Relaxed structures: AuCu3

Superlattices of AuCu3 and AuZn3 were built with (100) interfaces. Each has n planes of Cu and then n of Zn, and n was varied. Each stands free: its atoms and lattice relaxed, so the two kinds of layer share one in-plane lattice. The two pure crystals are given unstrained, in the same structure.

AuCu3 (I4/mmm), relaxed in r2SCAN (VASP):
{"group": "I4/mmm", "cell": {"a": 3.742, "c": 7.469}, "sites": [["Au", "2b", 0, 0, 0.5], ["Cu", "2a", 0, 0, 0], ["Cu", "4d", 0, 0.5, 0.25]]}

AuCu3 (I4/mmm), relaxed in PBEsol (VASP):
{"group": "I4/mmm", "cell": {"a": 3.719, "c": 7.428}, "sites": [["Au", "2b", 0, 0, 0.5], ["Cu", "2a", 0, 0, 0], ["Cu", "4d", 0, 0.5, 0.25]]}

AuCu3 (I4/mmm), relaxed in BEEF-vdW (VASP):
{"group": "I4/mmm", "cell": {"a": 3.82, "c": 7.646}, "sites": [["Au", "2b", 0, 0, 0.5], ["Cu", "2a", 0, 0, 0], ["Cu", "4d", 0, 0.5, 0.25]]}

Au2Zn3Cu3 (Pmmm), 1 + 1 superlattice, relaxed in PBEsol (VASP):
{"group": "Pmmm", "cell": {"a": 3.648, "b": 3.869, "c": 7.725}, "sites": [["Au", "1c", 0, 0, 0.5], ["Au", "1f", 0.5, 0.5, 0], ["Cu", "1h", 0.5, 0.5, 0.5], ["Cu", "2s", 0.5, 0, 0.2492], ["Zn", "1a", 0, 0, 0], ["Zn", "2r", 0, 0.5, 0.2597]]}

Au2Zn3Cu3 (Pmmm), 1 + 1 superlattice, relaxed in BEEF-vdW (VASP):
{"group": "Pmmm", "cell": {"a": 3.747, "b": 3.976, "c": 7.963}, "sites": [["Au", "1c", 0, 0, 0.5], ["Au", "1f", 0.5, 0.5, 0], ["Cu", "1h", 0.5, 0.5, 0.5], ["Cu", "2s", 0.5, 0, 0.2497], ["Zn", "1a", 0, 0, 0], ["Zn", "2r", 0, 0.5, 0.2603]]}

Au2Zn3Cu3 (Pmmn), 2 + 2 superlattice, relaxed in PBEsol (VASP):
{"group": "Pmmn", "origin": 2, "cell": {"a": 3.847, "b": 7.721, "c": 7.366}, "sites": [["Au", "2b", 0.25, 0.75, 0.121], ["Au", "2b", 0.25, 0.75, 0.6211], ["Cu", "2a", 0.25, 0.25, 0.6211], ["Cu", "4e", 0.25, 0.0006, 0.38], ["Zn", "2a", 0.25, 0.25, 0.135], ["Zn", "4e", 0.25, 0.0078, 0.8613]]}

Au2Zn3Cu3 (Pmmn), 2 + 2 superlattice, relaxed in BEEF-vdW (VASP):
{"group": "Pmmn", "origin": 2, "cell": {"a": 3.968, "b": 7.926, "c": 7.585}, "sites": [["Au", "2b", 0.25, 0.75, 0.1205], ["Au", "2b", 0.25, 0.75, 0.6207], ["Cu", "2a", 0.25, 0.25, 0.6206], ["Cu", "4e", 0.25, 0.0008, 0.3804], ["Zn", "2a", 0.25, 0.25, 0.1359], ["Zn", "4e", 0.25, 0.0081, 0.8593]]}

AuZn3 (I4/mmm), relaxed in PBEsol (VASP):
{"group": "I4/mmm", "cell": {"a": 3.908, "c": 7.625}, "sites": [["Au", "2b", 0, 0, 0.5], ["Zn", "2a", 0, 0, 0], ["Zn", "4d", 0, 0.5, 0.25]]}

AuZn3 (I4/mmm), relaxed in BEEF-vdW (VASP):
{"group": "I4/mmm", "cell": {"a": 4.03, "c": 7.896}, "sites": [["Au", "2b", 0, 0, 0.5], ["Zn", "2a", 0, 0, 0], ["Zn", "4d", 0, 0.5, 0.25]]}
